Relaxed structures: TaS2

In TaS2, one S atom in 18 was replaced by P or Br. All runs used one cell of 27 atoms, in which the atoms and the lattice relaxed.

P substituting for S in TaS2 (P-3m1), 1 in 18, relaxed in r2SCAN+D3(BJ) (VASP):
{"group": "R3m", "cell": {"a": 10.112, "c": 17.686}, "sites": [["P", "3a", 0, 0, 0.3535], ["S", "3a", 0, 0, 0.0261], ["S", "3a", 0, 0, 0.6948], ["S", "9b", 0.1093, 0.5546, 0.8628], ["S", "9b", 0.1109, 0.2217, 0.863], ["S", "9b", 0.1109, 0.2218, 0.5316], ["S", "18c", 0.0008, 0.3337, 0.6924], ["Ta", "9b", 0.2125, 0.1062, 0.443], ["Ta", "9b", 0.2196, 0.4392, 0.4446], ["Ta", "9b", 0.2213, 0.1107, 0.1121]]}

Br substituting for S in TaS2 (P-3m1), 1 in 18, relaxed in r2SCAN+D3(BJ) (VASP):
{"group": "R3m", "cell": {"a": 10.144, "c": 17.979}, "sites": [["Br", "3a", 0, 0, 0.029], ["S", "3a", 0, 0, 0.3587], ["S", "3a", 0, 0, 0.6924], ["S", "9b", 0.1067, 0.2135, 0.8707], ["S", "9b", 0.1095, 0.219, 0.1881], ["S", "9b", 0.1101, 0.2202, 0.527], ["S", "18c", 0.0048, 0.3344, 0.3591], ["Ta", "9b", 0.2022, 0.4044, 0.7797], ["Ta", "9b", 0.215, 0.1075, 0.7794], ["Ta", "9b", 0.2221, 0.111, 0.4434]]}

Br substituting for S in TaS2 (P-3m1), 1 in 18, relaxed in PBE+D3(BJ) (GPAW):
{"group": "R3m", "cell": {"a": 10.054, "c": 17.54}, "sites": [["Br", "3a", 0, 0, 0.0272], ["S", "3a", 0, 0, 0.3548], ["S", "3a", 0, 0, 0.6879], ["S", "9b", 0.1069, 0.2138, 0.8741], ["S", "9b", 0.1094, 0.2189, 0.1919], ["S", "9b", 0.1105, 0.221, 0.5305], ["S", "18c", 0.0047, 0.3345, 0.3556], ["Ta", "9b", 0.2033, 0.4066, 0.7799], ["Ta", "9b", 0.2142, 0.1071, 0.7792], ["Ta", "9b", 0.2213, 0.1106, 0.4433]]}
